Relaxed structures: MgZnNF

Films of MgZnNF with (11-20) faces were cut to different thicknesses. Each has the bulk's composition, and bare surfaces. Indices refer to the conventional cell of the ordered crystal (P-6m2). The in-plane lattice was held at the bulk's, and all atoms relaxed.

The (11-20) surface of MgZnNF (P-6m2), 3.5 Å film, relaxed in PBEsol (VASP):
8
Lattice="6.0795 0 0 0 4.4596 0 0 0 14.755" pbc="T T F"
N 2.942 0.267 6.302
Mg 2.832 2.497 6.339
F 0.921 2.497 6.761
Zn 1.411 0.267 7.372
Zn 4.451 0.267 7.383
F 3.961 2.497 7.994
Mg 5.872 2.497 8.416
N 5.982 0.267 8.453

The (11-20) surface of MgZnNF (P-6m2), 5.3 Å film, relaxed in PBEsol (VASP):
12
Lattice="6.0795 0 0 0 4.4596 0 0 0 16.51" pbc="T T F"
Mg 2.991 2.497 6.347
N 3.076 0.267 6.418
F 0.985 2.497 6.581
Zn 1.284 0.267 6.952
Zn 3.928 0.267 8.255
N 5.96 0.267 8.255
F 3.953 2.497 8.255
Mg 5.965 2.497 8.255
Zn 1.284 0.267 9.558
F 0.985 2.497 9.929
N 3.076 0.267 10.092
Mg 2.991 2.497 10.163

The (11-20) surface of MgZnNF (P-6m2), 7.0 Å film, relaxed in PBEsol (VASP):
16
Lattice="6.0795 0 0 0 4.4596 0 0 0 18.265" pbc="T T F"
Mg 2.941 2.497 6.262
N 3.043 0.267 6.362
F 0.977 2.497 6.617
Zn 1.368 0.267 7.184
Zn 4.047 0.267 8.064
F 3.976 2.497 8.184
Mg 5.997 2.497 8.282
N 6.022 0.267 8.405
N 2.982 0.267 9.86
Mg 2.958 2.497 9.983
F 0.936 2.497 10.081
Zn 1.008 0.267 10.201
Zn 4.408 0.267 11.081
F 4.017 2.497 11.649
N 0.003 0.267 11.903
Mg 5.981 2.497 12.003
